Tetragonal BaMg3Te4 from first principles

BaMg3Te4 was derived from BaCa3S4 (P4/mmm) by replacing S by Te, then replacing Ca by Mg.

How was it computed?
Structure relaxed by r2SCAN in our DFT code. Also run on that structure: TASK (VASP). Relaxed separately: PBEsol (VASP) and the machine-learned potential MACE-MPA-0.

Computing times, on virtual CPUs of a shared AMD EPYC server
Method | k-points | One run
r2SCAN (our DFT code) | 8×8×3 | 66 s on 1 CPU
r2SCAN (VASP) | 8×8×3 | not given
PBEsol (VASP) | 8×8×3 | not given
r2SCAN+D4 (VASP) | 8×8×3 | not given
TASK (VASP) | 8×8×3 | not given
HSE06 (our DFT code) | 5×5×2 | 40 s on 2 CPUs
MACE-MPA-0 | n/a | under 1 s on 1 CPU
One run is the wall time to compute the 8-atom cell from scratch, at fixed geometry with those k-points, plus any analysis of its bands, orbitals and charges, which differs between methods.

A machine-learned potential finds that this structure, once disturbed, distorts and gains at least 91 meV per atom. Spin-orbit coupling is left out of the properties listed below, though the crystal holds Te. TASK is a meta-GGA for band gaps, whose exchange depends strongly on the kinetic energy density, with LDA correlation.

What does the calculation predict?
Property | r2SCAN | PBEsol | MACE-MPA-0 | TASK
Band gap (eV) | 0.65 | 0.14 | n/a | 1.94
Formation energy (eV/atom) | −1.112 | −0.925 | −0.936 | n/a
Volume per atom (Å³) | 31.78 | 30.68 | 32.17 | n/a
Harmonic-mean electron mass (m_e) | 0.217 | n/a | n/a | 0.268
Harmonic-mean hole mass (m_e) | 0.30 | n/a | n/a | 0.42
Highest TO phonon at Γ (cm⁻¹) | n/a | 294 | 268 | n/a

In r2SCAN the gap is indirect; the valence edge is mainly Te p; the conduction edge is mainly Mg s.

What is known of its stability?
At 0 K, PBEsol finds it unstable, with imaginary vibration at the zone centre (down to 65i cm⁻¹).

Where are the atoms?
data_BaMg3Te4
_symmetry_space_group_name_H-M 'P4/mmm'
_symmetry_Int_Tables_number 123
_cell_length_a 4.556
_cell_length_b 4.556
_cell_length_c 12.248
_cell_angle_alpha 90
_cell_angle_beta 90
_cell_angle_gamma 90
loop_
_atom_site_label
_atom_site_fract_x
_atom_site_fract_y
_atom_site_fract_z
Te1 0.5 0.5 0
Te2 0.5 0.5 0.5
Te3 0 0 0.2723
Mg1 0 0 0.5
Mg2 0.5 0.5 0.2637
Ba1 0 0 0

Ba has 6 Te at 3.22 to 3.34 Å; Mg has 6 Te at 2.79 to 3.23 Å.